Relaxed structures from a DFT study of S on O's site in TiO2 (I41/amd)

They can include metastable forms and reference structures, such as a clean host or a free molecule. Learned potentials proposed many of the starting structures, and made any amorphous part.

A periodic cell (O95STi48, charge +4), relaxed in r2SCAN:
144
Lattice="0 -7.5551 9.58 0 7.5551 9.58 -11.3326 -7.5551 0" pbc="T T T"
O -3.651 -2.798 0.795
Ti -7.471 -4.733 1.182
O -1.85 -0.408 1.54
O -5.64 -4.67 1.591
O -3.712 -0.978 3.101
O -7.548 -4.719 3.185
O -3.768 -4.705 3.176
O -0.024 -1.006 3.171
Ti -5.642 -4.716 3.601
Ti -5.66 -0.956 3.614
Ti -9.385 -8.503 3.654
Ti -9.391 -4.729 3.659
Ti -1.892 -0.945 3.734
O -9.484 -6.615 4.008
O -5.664 -6.615 3.967
O -5.639 -2.83 4.001
O -1.873 -2.833 3.998
O -1.862 0.942 4.063
O -9.449 -8.511 5.593
O -9.448 -4.721 5.594
O -5.697 -4.719 5.566
O -1.9 -4.73 5.555
O -1.901 -0.961 5.618
O -5.654 -0.95 5.567
O -1.906 2.843 5.621
Ti -5.723 -6.614 5.939
Ti -9.428 -10.412 6
Ti -9.454 -6.616 6
Ti -1.9 -2.892 6.002
Ti -9.428 -2.812 5.992
Ti -5.669 -2.844 5.994
Ti -5.646 0.938 5.982
Ti -1.908 0.941 6.053
O -3.84 -6.613 6.314
O -7.588 -6.616 6.382
O -0.001 -2.864 6.415
O -7.557 -2.832 6.402
O -3.774 -2.844 6.399
O -3.775 0.938 6.41
O -0.013 0.939 6.407
O 0.001 4.733 6.408
O -1.941 -6.614 7.801
O -5.696 -6.613 7.935
O -9.457 -10.456 7.993
O -9.455 -6.622 7.98
O -1.876 -2.903 7.981
O -9.458 -2.769 7.991
O -5.664 -2.847 7.985
O -5.664 0.941 7.969
O -1.893 0.938 8.009
O -1.873 4.794 7.979
Ti -3.831 -6.61 8.304
Ti -7.548 -10.399 8.389
Ti -11.328 -6.63 8.357
Ti -7.563 -6.617 8.384
Ti -11.329 -2.866 8.351
Ti -7.549 -2.833 8.387
Ti -3.776 -2.841 8.377
Ti -0.001 -2.839 8.357
Ti -7.549 0.939 8.377
Ti -3.801 0.943 8.409
O -7.577 -8.509 8.787
O -3.782 -8.485 8.763
O -11.329 -4.704 8.777
O -7.586 -4.724 8.783
O -3.781 -4.738 8.763
O -3.777 -0.96 8.795
O 0 -0.979 8.784
O -7.538 -0.942 8.787
O -3.773 2.844 8.792
O -11.325 -12.41 8.951
O -11.317 -0.799 8.956
O -3.955 -6.612 10.318
O -7.6 -10.403 10.373
O -11.304 -6.616 10.352
O -7.554 -6.615 10.368
O -3.651 -2.871 10.376
O -7.582 -2.83 10.369
O -0.036 -2.806 10.414
O -7.495 0.939 10.367
O -3.791 0.943 10.38
O -0.054 4.684 10.404
S -1.323 -6.61 10.457
Ti -3.949 -8.495 10.732
Ti -3.95 -4.725 10.735
Ti -7.611 -8.51 10.761
Ti -7.615 -4.725 10.759
Ti -3.748 -0.954 10.766
Ti -7.463 -0.948 10.759
Ti -0.002 -0.891 10.799
Ti -3.753 2.843 10.765
Ti -0.009 2.767 10.8
Ti -11.143 -12.075 10.868
Ti -11.139 -1.158 10.854
O -1.851 -5.256 11.12
O -9.408 -12.384 11.182
O -5.704 -8.559 11.165
O -9.452 -8.511 11.185
O -9.454 -4.703 11.182
O -5.705 -4.67 11.167
O -5.635 -1.006 11.174
O -9.401 -0.876 11.178
O -1.873 -0.92 11.171
O -1.876 2.801 11.171
O -3.715 -4.697 12.684
O -11.322 -8.499 12.762
O -7.536 -8.492 12.765
O -11.324 -4.733 12.759
O -7.54 -4.74 12.765
O -0.023 -4.658 12.76
O -7.545 -0.95 12.766
O -3.765 -0.965 12.757
Ti -9.425 -8.503 13.182
Ti -9.428 -4.72 13.181
Ti -5.666 -4.721 13.194
Ti -5.636 -0.962 13.183
Ti -1.882 -0.946 13.156
Ti -1.888 2.831 13.156
Ti -1.899 -4.721 13.32
O -1.9 0.941 13.513
O -9.432 -10.392 13.582
O -9.426 -6.612 13.563
O -5.59 -6.616 13.56
O -9.437 -2.833 13.582
O -5.642 -2.848 13.581
O -1.879 -2.838 13.579
O -5.655 -4.729 15.149
O -5.694 -0.957 15.146
O -1.896 -0.942 15.135
O -9.435 -8.5 15.155
O -9.43 -4.725 15.155
Ti -9.382 -6.612 15.532
Ti -1.978 0.941 15.491
Ti -5.669 -2.834 15.575
Ti -1.9 -2.777 15.584
O -11.33 -6.612 15.892
O -7.533 -6.619 15.958
O -7.556 -2.843 15.983
O -3.775 -2.829 15.978
O -9.445 -6.605 17.521
O -5.662 -2.828 17.567
Ti -0.016 0.946 17.739
Ti -3.774 -2.826 17.957
O -7.534 -4.733 18.369

A periodic cell (O95STi48, charge +1, atomic moments summing to 0.8 μB), relaxed in r2SCAN:
144
Lattice="0 -7.5551 9.58 0 7.5551 9.58 -11.3326 -7.5551 0" pbc="T T T"
O -3.768 -2.817 0.801
Ti -7.562 -4.725 1.197
O -5.68 -4.707 1.594
O -1.88 -0.999 1.583
O -11.307 -8.631 3.21
O -7.566 -4.718 3.182
O -3.789 -4.713 3.178
O -3.767 -0.917 3.182
Ti -9.411 -8.496 3.638
Ti -9.44 -4.719 3.614
Ti -5.671 -4.712 3.586
Ti -1.892 -0.95 3.628
O -9.471 -6.612 3.998
O -5.668 -6.6 3.995
O -5.664 -2.823 3.991
O -1.919 -2.835 3.995
O -1.847 0.958 3.984
O -9.427 -8.498 5.592
O -9.426 -4.716 5.585
O -5.681 -4.708 5.571
O -1.888 -4.717 5.572
O -5.66 -0.937 5.577
O -1.892 -0.939 5.578
O -1.918 2.852 5.6
Ti -9.427 -10.4 5.99
Ti -9.433 -6.6 5.991
Ti -5.674 -6.595 5.977
Ti -9.426 -2.822 5.982
Ti -5.665 -2.824 5.98
Ti -1.898 -2.842 5.988
Ti -1.898 0.963 5.974
O -11.329 -10.398 6.392
O -7.552 -6.605 6.393
O -3.798 -6.581 6.381
O -7.547 -2.812 6.388
O -3.776 -2.826 6.391
O 0.001 0.949 6.366
O -3.782 0.951 6.38
O -0.001 4.723 6.376
O -1.916 -6.64 7.909
O -9.44 -10.404 7.97
O -9.438 -6.615 7.964
O -5.667 -6.597 7.974
O -9.43 -2.865 7.961
O -1.883 -2.869 7.978
O -5.665 -2.833 7.966
O -5.666 0.955 7.973
O -1.893 0.961 7.952
O -1.886 4.772 7.981
Ti -11.33 -10.41 8.349
Ti -11.328 -2.857 8.329
Ti -0.003 0.932 8.324
Ti -7.55 -10.388 8.39
Ti -7.549 -6.608 8.385
Ti -3.785 -6.582 8.381
Ti -7.551 -2.833 8.38
Ti -3.788 -2.817 8.379
Ti -7.553 0.948 8.379
Ti -3.78 0.962 8.373
O -7.553 -8.499 8.793
O -3.807 -8.473 8.802
O -11.32 -4.744 8.751
O -7.546 -4.72 8.789
O -3.76 -4.71 8.801
O -11.19 -0.972 8.816
O -7.546 -0.941 8.783
O -3.746 -0.927 8.769
O -0.005 -0.949 8.757
O -3.767 2.855 8.783
O -11.292 -12.319 8.901
O -3.885 -2.792 10.347
O -0.016 0.938 10.334
O -0.063 4.615 10.333
O -7.594 -10.387 10.381
O -11.268 -10.294 10.351
O -7.548 -6.605 10.37
O -3.732 -6.573 10.392
O -7.569 -2.824 10.368
O -7.554 0.948 10.366
O -3.796 0.957 10.356
S -0.794 -6.677 10.617
Ti -7.568 -8.493 10.777
Ti -3.819 -8.476 10.771
Ti -7.554 -4.717 10.774
Ti -3.786 -4.671 10.793
Ti -11.186 -1.2 10.847
Ti -7.497 -0.939 10.765
Ti -3.762 -0.923 10.762
Ti 0 -0.882 10.776
Ti -3.787 2.844 10.77
Ti -0.004 2.767 10.773
Ti -0.002 -4.47 10.894
O -9.478 -12.327 11.194
O -9.446 -8.45 11.188
O -5.67 -8.488 11.18
O -9.452 -4.732 11.178
O -5.674 -4.697 11.194
O -1.889 -0.952 11.172
O -9.408 -0.91 11.184
O -5.659 -0.911 11.185
O -1.899 2.797 11.181
O -1.951 -4.36 11.259
O -7.554 -8.497 12.765
O -3.802 -4.779 12.794
O -7.566 -4.729 12.764
O -0.011 -4.621 12.824
O -7.543 -0.946 12.767
O -3.775 -0.926 12.754
O -0.005 -0.941 12.757
O -0.005 2.84 12.756
Ti -9.44 -8.49 13.176
Ti -5.668 -8.489 13.18
Ti -9.449 -4.72 13.17
Ti -5.69 -4.716 13.182
Ti -1.938 -4.681 13.201
Ti -5.654 -0.936 13.181
Ti -1.895 -0.933 13.171
Ti -1.901 2.834 13.159
O -9.422 -10.378 13.576
O -9.448 -6.607 13.583
O -5.693 -6.607 13.584
O -9.401 -2.841 13.586
O -5.655 -2.826 13.583
O -1.936 -2.802 13.612
O -1.9 0.953 13.556
O -9.452 -8.493 15.163
O -9.448 -4.723 15.162
O -5.674 -4.713 15.167
O -5.667 -0.935 15.16
O -1.894 -0.927 15.157
Ti -1.923 0.954 15.547
Ti -9.431 -6.605 15.565
Ti -5.668 -6.602 15.565
Ti -5.665 -2.824 15.571
Ti -1.906 -2.807 15.578
O -7.557 -6.611 15.974
O -7.549 -2.83 15.98
O -3.784 -2.812 15.987
O -0.007 0.945 15.964
O -9.448 -6.597 17.557
O -5.667 -2.827 17.566
Ti -0.01 0.895 17.897
Ti -3.781 -2.812 17.972
O -7.551 -4.719 18.372

A periodic cell (O95STi48, charge +3, atomic moments summing to 0.8 μB), relaxed in r2SCAN:
144
Lattice="0 -7.5551 9.58 0 7.5551 9.58 -11.3326 -7.5551 0" pbc="T T T"
O -3.698 -2.811 0.791
Ti -7.529 -4.73 1.188
O -1.846 -0.713 1.431
O -5.658 -4.678 1.587
O -3.724 -0.96 3.101
O -7.55 -4.706 3.178
O -3.776 -4.71 3.172
O -0.011 -1.006 3.166
Ti -9.413 -4.729 3.627
Ti -5.658 -4.71 3.585
Ti -5.665 -0.945 3.616
Ti -9.388 -8.498 3.657
Ti -1.892 -0.946 3.718
O -9.456 -6.613 4.009
O -5.669 -6.604 3.981
O -5.639 -2.825 3.995
O -1.884 -2.837 3.993
O -1.872 0.957 3.989
O -9.444 -8.504 5.594
O -9.433 -4.714 5.592
O -5.692 -4.71 5.566
O -1.887 -4.726 5.563
O -5.65 -0.943 5.566
O -1.899 -0.945 5.587
O -1.896 2.855 5.593
Ti -9.43 -10.41 5.994
Ti -9.442 -6.601 5.992
Ti -5.71 -6.601 5.953
Ti -1.901 -2.882 5.994
Ti -9.423 -2.819 5.982
Ti -5.666 -2.837 5.987
Ti -1.908 0.992 5.992
O -3.823 -6.583 6.345
O -7.572 -6.614 6.385
O -11.331 -2.818 6.395
O -7.549 -2.814 6.394
O -3.769 -2.831 6.396
O -0.002 -2.83 6.406
O -3.775 0.953 6.382
O -0.007 0.95 6.372
O -1.932 -6.652 7.855
O -9.463 -10.472 7.984
O -9.452 -6.608 7.971
O -5.688 -6.601 7.953
O -1.872 -2.916 7.986
O -9.443 -2.805 7.974
O -5.66 -2.841 7.976
O -5.657 0.943 7.963
O -1.892 0.964 7.959
O -1.877 4.803 7.976
Ti -3.825 -6.59 8.345
Ti -11.325 -2.85 8.335
Ti -0.004 0.964 8.319
Ti -7.554 -10.398 8.388
Ti -7.56 -6.608 8.386
Ti -7.548 -2.831 8.383
Ti -3.781 -2.832 8.382
Ti -0.002 -2.773 8.351
Ti -7.543 0.946 8.376
Ti -3.787 0.953 8.381
O -0.017 -0.95 8.747
O -7.588 -8.504 8.785
O -3.82 -8.481 8.772
O -7.569 -4.718 8.784
O -3.764 -4.729 8.785
O -7.537 -0.939 8.785
O -3.745 -0.943 8.774
O -3.768 2.85 8.782
O 0 2.849 8.759
O -11.236 -0.874 8.888
O -0.014 -4.921 9.026
O 0.001 0.953 10.325
O -7.623 -10.394 10.372
O -11.247 -10.298 10.377
O -7.538 -6.608 10.364
O -3.898 -6.6 10.371
O -7.575 -2.823 10.368
O -3.78 -2.827 10.361
O -7.505 0.946 10.363
O -3.784 0.952 10.36
O -0.03 4.667 10.377
S -1.306 -6.814 10.547
Ti -3.964 -8.51 10.729
Ti -7.62 -8.501 10.759
Ti -11.329 -4.772 10.792
Ti -7.566 -4.717 10.766
Ti -3.837 -4.701 10.775
Ti -11.116 -1.16 10.84
Ti -7.464 -0.938 10.759
Ti -3.757 -0.935 10.758
Ti -0.007 -0.849 10.812
Ti -3.772 2.84 10.765
Ti -11.249 -12.004 10.876
O -9.446 -12.386 11.192
O -5.72 -8.547 11.168
O -9.452 -8.448 11.192
O -9.446 -4.723 11.176
O -5.679 -4.673 11.181
O -1.868 -4.639 11.184
O -5.641 -0.952 11.181
O -9.383 -0.852 11.184
O -1.879 -0.948 11.165
O -1.882 2.812 11.171
O -11.322 -12.218 12.806
O -11.329 -8.477 12.754
O -7.545 -8.495 12.77
O -11.328 -4.73 12.752
O -7.553 -4.726 12.762
O -3.772 -4.727 12.752
O -7.54 -0.958 12.772
O -3.768 -0.943 12.753
Ti -1.894 2.831 13.146
Ti -9.422 -8.496 13.189
Ti -9.431 -4.719 13.169
Ti -5.673 -4.713 13.18
Ti -1.903 -4.684 13.205
Ti -5.643 -0.949 13.19
Ti -1.896 -0.935 13.164
O -1.905 0.949 13.532
O -9.431 -10.381 13.576
O -9.431 -6.604 13.573
O -5.633 -6.612 13.564
O -9.441 -2.833 13.578
O -5.649 -2.833 13.585
O -1.894 -2.819 13.581
O -1.898 -0.935 15.141
O -9.444 -8.492 15.159
O -9.437 -4.719 15.155
O -5.675 -4.719 15.157
O -5.672 -0.944 15.155
Ti -9.394 -6.604 15.543
Ti -1.971 0.949 15.518
Ti -5.654 -6.602 15.555
Ti -5.671 -2.83 15.573
Ti -1.901 -2.796 15.574
O 0 0.956 15.921
O -7.539 -6.616 15.96
O -7.56 -2.822 15.981
O -3.778 -2.83 15.978
O -9.438 -6.596 17.533
O -5.669 -2.83 17.566
Ti -0.006 0.912 17.78
Ti -3.776 -2.823 17.954
O -7.535 -4.727 18.366

A periodic cell (O95STi48, charge +6), relaxed in r2SCAN:
144
Lattice="0 -7.5551 9.58 0 7.5551 9.58 -11.3326 -7.5551 0" pbc="T T T"
O -3.766 -2.833 0.806
Ti -7.416 -4.545 1.202
S -9.508 -6.614 1.584
O -5.653 -4.81 1.579
O -1.9 -0.838 1.599
O -9.417 -6.613 3.125
O -11.316 -8.574 3.176
O -3.789 -4.711 3.186
O -7.566 -4.608 3.162
O -3.77 -0.959 3.193
Ti -9.42 -8.696 3.635
Ti -5.651 -4.728 3.628
Ti -9.43 -4.531 3.634
Ti -5.652 -0.96 3.615
Ti -1.915 -0.943 3.641
O -5.739 -6.617 3.991
O -5.655 -2.834 4.009
O -1.881 -2.841 4.005
O -1.836 0.938 4.008
O -9.434 -8.357 5.448
O -9.434 -4.864 5.45
O -5.658 -4.73 5.575
O -1.864 -4.725 5.587
O -5.692 -0.956 5.597
O -1.904 -0.949 5.591
O -1.901 2.828 5.588
Ti -9.439 -10.465 6.043
Ti -5.676 -6.618 5.97
Ti -1.904 -2.852 5.982
Ti -9.434 -2.762 6.043
Ti -5.637 -2.833 5.987
Ti -5.592 0.938 5.959
Ti -1.895 0.939 5.979
Ti -9.439 -6.613 6.216
O -11.316 -10.303 6.403
O -7.549 -6.616 6.419
O -3.802 -6.613 6.376
O -11.317 -2.909 6.412
O -7.567 -2.912 6.405
O -3.769 -2.835 6.403
O -3.767 0.939 6.386
O -0.008 0.945 6.412
O -1.918 -6.624 7.948
O -9.451 -10.509 7.994
O -9.443 -6.608 8.036
O -5.66 -6.609 7.979
O -1.864 -2.921 7.992
O -5.665 -2.806 7.985
O -9.447 -2.711 7.994
O -5.648 0.944 7.982
O -1.898 0.953 7.983
O -1.869 4.805 7.991
Ti -0.015 -2.746 8.343
Ti -7.531 0.945 8.25
Ti -0.015 4.679 8.347
Ti -7.533 -10.367 8.355
Ti -7.474 -6.61 8.395
Ti -3.776 -6.609 8.404
Ti -7.527 -2.853 8.356
Ti -3.772 -2.837 8.4
Ti -3.796 0.946 8.408
Ti -0.084 0.97 8.365
O -11.323 -8.502 8.766
O -7.564 -8.511 8.789
O -3.808 -8.5 8.799
O -11.316 -4.701 8.775
O -7.564 -4.709 8.79
O -3.796 -4.723 8.797
O -3.735 -0.952 8.787
O -3.744 2.841 8.791
O -7.485 -0.88 8.865
O -0.02 -4.928 9.006
O -0.017 6.774 8.992
O -0.03 0.947 10.35
O -7.59 -10.349 10.386
O -7.521 -6.611 10.37
O -3.824 -6.611 10.37
O -7.586 -2.872 10.387
O -3.768 -2.835 10.383
O -0.009 -2.754 10.384
O -3.745 0.943 10.364
O -0.018 4.645 10.402
O -8.03 0.943 10.632
Ti -7.546 -8.452 10.802
Ti -3.823 -8.5 10.771
Ti -7.545 -4.769 10.8
Ti -3.822 -4.73 10.77
Ti -0.138 -4.462 10.822
Ti -7.412 -1.119 10.781
Ti -3.726 -0.948 10.762
Ti -0.003 -0.862 10.835
Ti -3.729 2.829 10.766
Ti 0 2.755 10.842
Ti -0.14 6.351 10.836
O -9.454 -12.375 11.12
O -9.453 -0.848 11.12
O -9.444 -8.455 11.197
O -5.676 -8.516 11.196
O -9.442 -4.764 11.199
O -1.901 -4.818 11.177
O -5.676 -4.708 11.195
O -5.65 -0.858 11.158
O -1.877 -0.944 11.193
O -1.879 2.824 11.197
O -11.316 -12.216 12.748
O -7.562 -1.064 12.742
O -7.556 -8.483 12.774
O -11.331 -8.449 12.773
O -11.33 -4.777 12.778
O -7.555 -4.749 12.775
O -3.769 -4.721 12.773
O -3.787 -0.969 12.763
Ti -9.428 -8.444 13.152
Ti -9.428 -4.784 13.154
Ti -5.653 -4.722 13.194
Ti -1.914 -4.731 13.214
Ti -5.643 -0.955 13.207
Ti -1.908 -0.958 13.19
Ti -1.913 2.834 13.19
O -9.468 -10.323 13.592
O -9.429 -6.613 13.617
O -5.631 -6.617 13.59
O -9.459 -2.904 13.593
O -5.656 -2.845 13.588
O -1.877 -2.838 13.581
O -1.947 0.937 13.574
O -9.431 -8.506 15.199
O -9.436 -4.721 15.202
O -5.694 -4.723 15.176
O -1.87 -0.956 15.164
O -5.654 -0.949 15.156
Ti -1.984 0.937 15.522
Ti -9.435 -6.616 15.59
Ti -5.642 -2.848 15.567
Ti -1.908 -2.831 15.566
O -0.011 0.937 15.921
O -7.541 -6.611 15.97
O -7.57 -2.761 15.984
O -3.772 -2.844 15.984
O -9.443 -6.618 17.538
O -5.67 -2.864 17.565
Ti -0.043 0.932 17.774
Ti -3.778 -2.827 17.981
O -7.49 -4.787 18.444

A periodic cell (O95STi48, charge +5, atomic moments summing to 0.7 μB), relaxed in r2SCAN:
144
Lattice="0 -7.5551 9.58 0 7.5551 9.58 -11.3326 -7.5551 0" pbc="T T T"
O -3.659 -2.812 0.805
Ti -7.483 -4.733 1.179
O -1.811 -0.418 1.534
O -5.649 -4.673 1.592
O -3.718 -0.994 3.106
O -7.564 -4.72 3.178
O -3.78 -4.721 3.177
O -0.044 -1.013 3.156
Ti -9.398 -8.51 3.645
Ti -9.41 -4.738 3.648
Ti -5.659 -4.718 3.597
Ti -5.678 -0.957 3.622
Ti -1.895 -0.956 3.76
O -9.501 -6.621 4.002
O -5.685 -6.619 3.97
O -5.649 -2.833 3.994
O -1.888 -2.845 4.009
O -1.887 0.937 4.061
O -9.46 -8.514 5.586
O -9.46 -4.726 5.584
O -5.702 -4.724 5.565
O -1.904 -4.739 5.565
O -5.662 -0.955 5.564
O -1.902 -0.969 5.63
O -1.909 2.842 5.629
Ti -5.75 -6.619 5.928
Ti -9.435 -10.413 5.994
Ti -9.469 -6.62 5.988
Ti -5.685 -2.851 5.99
Ti -1.908 -2.907 6.01
Ti -9.434 -2.821 5.983
Ti -5.648 0.933 5.978
Ti -1.913 0.937 6.053
O -3.839 -6.618 6.316
O -7.599 -6.62 6.376
O -3.784 -2.851 6.404
O -0.009 -2.866 6.414
O -7.567 -2.841 6.396
O -3.78 0.934 6.409
O -0.023 0.935 6.402
O -0.007 4.725 6.407
O -1.928 -6.615 7.835
O -5.71 -6.616 7.944
O -9.464 -10.458 7.988
O -9.468 -6.625 7.973
O -1.888 -2.93 7.989
O -9.466 -2.771 7.987
O -5.675 -2.848 7.98
O -5.665 0.938 7.968
O -1.901 0.935 8.007
O -1.883 4.816 7.987
Ti -3.859 -6.616 8.241
Ti -11.331 -2.878 8.343
Ti -0.005 -2.838 8.346
Ti -7.558 -10.403 8.386
Ti -7.59 -6.619 8.381
Ti -7.56 -2.834 8.385
Ti -3.791 -2.847 8.364
Ti -7.537 0.937 8.379
Ti -3.804 0.94 8.401
Ti -0.005 0.919 8.354
O -7.589 -8.512 8.78
O -3.828 -8.476 8.786
O -3.828 -4.756 8.788
O -7.6 -4.726 8.777
O -3.785 -0.967 8.796
O -0.015 -0.984 8.782
O -7.548 -0.945 8.786
O -3.78 2.844 8.795
O -0.013 2.846 8.774
O -11.321 -12.418 8.942
O -11.314 -0.789 8.956
O -11.32 -6.62 10.348
O -7.597 -10.401 10.373
O -7.594 -6.618 10.359
O -3.664 -6.617 10.364
S -1.646 -6.61 10.38
O -3.668 -2.864 10.386
O -7.579 -2.836 10.37
O -0.029 -2.807 10.412
O -7.486 0.937 10.364
O -3.797 0.94 10.379
O -0.043 4.677 10.401
Ti -7.64 -4.727 10.749
Ti -11.15 -12.071 10.839
Ti -3.967 -8.57 10.759
Ti -7.637 -8.508 10.751
Ti -3.97 -4.66 10.761
Ti -11.146 -1.17 10.831
Ti -7.475 -0.946 10.756
Ti -3.762 -0.938 10.771
Ti -0.018 -0.89 10.798
Ti -3.766 2.82 10.771
Ti -0.025 2.758 10.8
O -5.707 -8.485 11.145
O -1.824 -5.244 11.112
O -5.71 -4.759 11.149
O -9.422 -12.41 11.167
O -9.466 -8.514 11.18
O -9.468 -4.714 11.179
O -5.645 -1.006 11.175
O -9.415 -0.856 11.17
O -1.885 -0.928 11.174
O -1.888 2.8 11.174
O -3.723 -4.686 12.692
O -0.043 -4.671 12.738
O -7.542 -8.51 12.754
O -7.547 -4.727 12.755
O -7.558 -0.959 12.761
O -3.776 -0.96 12.758
O 0.001 -0.941 12.761
O -0.004 2.813 12.76
Ti -9.436 -8.515 13.177
Ti -9.441 -4.721 13.177
Ti -5.687 -4.728 13.203
Ti -5.649 -0.968 13.181
Ti -1.892 -0.947 13.157
Ti -1.9 2.826 13.159
Ti -1.906 -4.717 13.341
O -1.907 0.936 13.53
O -9.451 -10.4 13.573
O -9.417 -6.617 13.553
O -5.6 -6.62 13.56
O -5.651 -2.851 13.576
O -9.454 -2.836 13.575
O -1.885 -2.837 13.585
O -9.436 -8.507 15.146
O -9.435 -4.728 15.148
O -5.664 -4.732 15.146
O -5.698 -0.96 15.147
O -1.902 -0.943 15.144
Ti -9.367 -6.616 15.508
Ti -1.956 0.937 15.499
Ti -5.683 -2.835 15.573
Ti -1.905 -2.772 15.591
O -11.323 -6.621 15.881
O -7.53 -6.624 15.953
O -7.565 -2.844 15.978
O -3.782 -2.832 15.983
O -9.434 -6.608 17.512
O -5.672 -2.834 17.563
Ti -11.303 -6.612 17.724
Ti -3.786 -2.829 17.944
O -7.544 -4.734 18.367

A periodic cell (O47STi24, charge +4), relaxed in r2SCAN:
72
Lattice="0 0 9.58 -7.5551 7.5551 0 -9.4438 -1.8888 4.79" pbc="T T T"
Ti -3.791 2.83 1.206
Ti -7.524 6.375 1.24
O -5.671 2.838 1.627
O -9.388 6.8 1.567
O -3.775 2.821 3.185
O -7.546 3.014 3.205
O -7.543 6.469 3.173
O -11.322 6.657 3.166
Ti -9.397 6.665 3.502
Ti -5.575 -1.02 3.587
Ti -5.641 2.805 3.617
Ti -9.353 3.052 3.66
O -5.784 0.902 3.948
O -1.968 0.959 3.945
O -13.027 4.662 4
O -5.565 4.688 4.039
O -9.609 4.82 4.005
O -9.257 1.106 4.145
O -5.821 -1.011 5.528
O -13.135 2.812 5.613
O -5.674 2.777 5.593
O -9.225 6.653 5.57
O -9.489 2.986 5.667
Ti -2.175 0.836 5.839
Ti -5.815 0.873 5.912
Ti -13.19 4.7 5.996
Ti -5.657 4.672 6.004
Ti -9.483 1.234 6.075
Ti -9.447 4.874 6.091
O -3.92 0.686 6.299
O -11.299 0.828 6.376
O -7.665 0.794 6.394
O -15.112 4.637 6.375
O -7.534 4.633 6.418
O -11.316 4.874 6.43
O -2.087 1.304 7.794
O -5.739 0.953 7.912
O -9.471 1.037 8.026
O -13.211 4.711 7.982
O -9.432 4.758 8.004
O -5.647 4.76 8.012
Ti -7.5 4.573 8.346
Ti -7.576 0.858 8.389
Ti -11.354 0.982 8.398
Ti -3.915 0.972 8.368
Ti -15.068 4.633 8.377
Ti -11.322 4.771 8.4
O -7.592 -1.005 8.774
O -11.368 2.85 8.819
O -7.543 2.781 8.794
O -3.94 2.831 8.82
O -11.349 6.632 8.797
O -7.603 6.599 8.784
O -3.853 0.944 10.345
O -11.377 0.919 10.424
O -7.414 0.89 10.364
O -7.699 4.628 10.374
O -15.212 4.67 10.369
O -11.179 4.737 10.427
Ti -7.595 -1.043 10.706
Ti -7.503 2.707 10.792
Ti -11.384 2.907 10.759
Ti -11.355 6.665 10.771
O -9.443 -0.655 10.986
O -5.711 -1.021 11.225
O -13.195 2.896 11.208
O -9.426 2.433 11.316
Ti -10.141 0.564 12.173
O -7.634 -1.284 12.833
O -11.275 2.499 12.756
Ti -13.188 2.802 13.205
S -8.98 -1.349 13.639

A periodic cell (O47STi24, charge +6), relaxed in r2SCAN:
72
Lattice="0 0 9.58 -7.5551 7.5551 0 -9.4438 -1.8888 4.79" pbc="T T T"
S -1.823 1.257 0.724
Ti -4.024 3.061 1.183
Ti -7.495 6.303 1.265
O -5.733 2.663 1.633
O -9.424 6.381 1.577
O -3.732 2.938 3.096
O -7.624 2.686 3.231
O -11.309 6.632 3.154
O -7.544 6.617 3.176
Ti -9.484 3.099 3.499
Ti -9.413 6.652 3.502
Ti -5.575 -0.912 3.594
Ti -5.699 2.847 3.621
O -1.871 0.988 3.893
O -9.466 4.806 3.942
O -5.602 0.968 4.028
O -13.107 4.744 3.995
O -5.723 4.72 3.961
O -9.064 0.043 4.817
O -9.517 2.918 5.443
O -9.417 6.643 5.53
O -5.617 -0.872 5.573
O -13.306 2.922 5.612
O -5.5 2.859 5.569
Ti -1.848 0.948 5.747
O -11.302 0.856 5.987
Ti -5.562 1.002 5.966
Ti -5.67 4.744 5.974
Ti -13.224 4.835 5.982
Ti -9.444 4.823 6.024
Ti -9.159 1.284 6.099
O -7.549 4.64 6.393
O -11.32 4.779 6.383
O -15.124 4.884 6.359
O -3.604 0.975 6.545
O -7.386 1.204 6.47
O -9.477 0.943 7.9
O -5.671 0.883 8.048
O -13.216 4.748 7.954
O -9.424 4.794 7.957
O -5.677 4.804 7.968
Ti -11.336 4.782 8.326
Ti -7.572 0.911 8.433
Ti -3.917 0.967 8.362
Ti -11.379 1.088 8.426
Ti -7.525 4.624 8.35
Ti -15.083 4.721 8.357
O -11.264 2.893 8.728
O -7.549 -0.943 8.76
O -1.831 1.21 8.765
O -7.586 2.811 8.814
O -3.961 2.838 8.858
O -7.593 6.602 8.934
O -11.279 6.669 8.852
O -11.389 0.983 10.286
O -15.117 4.73 10.345
O -7.715 0.898 10.376
O -7.366 4.598 10.426
O -11.465 4.686 10.356
O -3.369 0.991 10.533
Ti -7.431 -0.982 10.715
Ti -7.637 2.709 10.816
Ti -11.381 2.829 10.791
Ti -11.327 6.431 10.781
O -5.62 -0.756 11.108
O -9.481 2.983 11.143
O -13.226 2.878 11.21
O -9.572 -0.902 11.257
O -7.443 -1.112 12.665
O -11.317 2.641 12.76
Ti -9.214 -1.17 13.058
Ti -13.235 2.883 13.153
